Relaxed structures: TiMo3S7Se

One point defect at a time was put into TiMo3S7Se: S vacancy (site 7 of 7); S-on-Mo antisite (next to 5 S and 1 Se). The perfect cell has 24 atoms. Its lattice was held, and the atoms relaxed.

A neutral S vacancy (site 7 of 7) in TiMo3S7Se (Pm), 24-atom cell, relaxed in r2SCAN+D3(BJ):
23
Lattice="0 6.4281 0 -5.6056 -3.214 -0.0017 0.0035 -3.214 12.2548" pbc="T T T"
Se -4.651 -1.616 1.432
Se -4.651 1.616 1.432
S -1.87 3.214 1.596
Mo -3.687 0 3.122
Mo -0.95 1.594 3.12
Mo -3.709 3.214 3.133
Mo -0.95 4.835 3.12
S -4.683 -1.575 4.627
S -1.855 0 4.628
S -4.683 1.575 4.627
S -1.816 3.214 4.662
S -3.752 -3.214 7.613
S -3.75 0 7.615
S -0.957 -1.605 7.656
S -0.957 1.605 7.656
Ti -4.601 -4.821 9.164
Mo -1.912 -3.214 9.155
Ti -4.601 -1.607 9.164
Mo -1.912 0 9.162
S -3.75 -3.214 10.712
S -0.962 -1.608 10.675
S -3.748 0 10.717
S -0.962 1.608 10.675

A neutral S vacancy (site 7 of 7) in TiMo3S7Se (Pm), 24-atom cell, relaxed in rVV10:
23
Lattice="0 6.5232 0 -5.6848 -3.2616 -0.0054 0.0118 -3.2616 12.3382" pbc="T T T"
Se -4.711 -1.639 1.414
Se -4.711 1.639 1.414
S -1.891 3.262 1.591
Mo -3.734 0 3.14
Mo -0.959 1.618 3.139
Mo -0.959 4.905 3.139
Mo -3.756 3.262 3.153
S -4.744 -1.6 4.664
S -1.877 0 4.667
S -4.744 1.6 4.664
S -1.839 3.262 4.703
S -3.797 -3.262 7.666
S -0.965 -1.629 7.692
S -3.796 0 7.67
S -0.965 1.629 7.692
Ti -4.687 -4.893 9.225
Mo -1.915 -3.262 9.219
Ti -4.687 -1.63 9.225
Mo -1.915 0 9.226
S -3.801 -3.262 10.781
S -0.971 -1.632 10.768
S -3.798 0 10.786
S -0.971 1.632 10.768

A neutral S-on-Mo antisite (next to 5 S and 1 Se) in TiMo3S7Se (Pm), 24-atom cell, relaxed in r2SCAN+D3(BJ):
24
Lattice="0 6.4281 0 -5.6056 -3.214 -0.0017 0.0035 -3.214 12.2548" pbc="T T T"
Se -4.444 1.607 1.312
Se -4.623 -1.607 1.428
S -1.753 0.033 1.617
S -1.753 3.181 1.617
Mo -3.65 0.046 3.098
Mo -0.896 1.607 3.143
Mo -3.65 3.168 3.098
S -1.661 -1.607 3.256
S -4.658 1.607 4.489
S -4.632 -1.607 4.62
S -1.847 0.08 4.729
S -1.847 3.134 4.729
S -3.747 -3.214 7.608
S -3.747 0 7.608
S -0.956 1.607 7.649
S -0.954 -1.607 7.655
Ti -4.603 -4.821 9.157
Mo -1.907 -3.214 9.162
Ti -4.6 -1.607 9.153
Mo -1.907 0 9.162
S -3.745 -3.217 10.702
S -0.954 -1.607 10.677
S -3.745 0.003 10.702
S -0.948 1.607 10.669

A neutral S-on-Mo antisite (next to 5 S and 1 Se) in TiMo3S7Se (Pm), 24-atom cell, relaxed in rVV10:
24
Lattice="0 6.5232 0 -5.6848 -3.2616 -0.0054 0.0118 -3.2616 12.3382" pbc="T T T"
Se -4.497 1.631 1.291
Se -4.667 -1.631 1.409
S -1.766 0.047 1.601
S -1.766 3.214 1.601
Mo -3.685 0.049 3.115
Mo -3.685 3.212 3.115
Mo -0.89 1.631 3.16
S -1.677 -1.631 3.285
S -4.704 1.631 4.526
S -4.682 -1.631 4.657
S -1.862 0.095 4.78
S -1.862 3.167 4.78
S -3.803 -3.261 7.664
S -0.972 -1.631 7.691
S -3.803 -0.001 7.664
S -0.973 1.631 7.688
Ti -4.703 -4.892 9.217
Mo -1.919 -3.262 9.229
Ti -4.699 -1.631 9.215
Mo -1.919 0 9.229
S -3.803 -3.266 10.771
S -0.972 -1.631 10.772
S -3.803 0.004 10.771
S -0.966 1.631 10.764
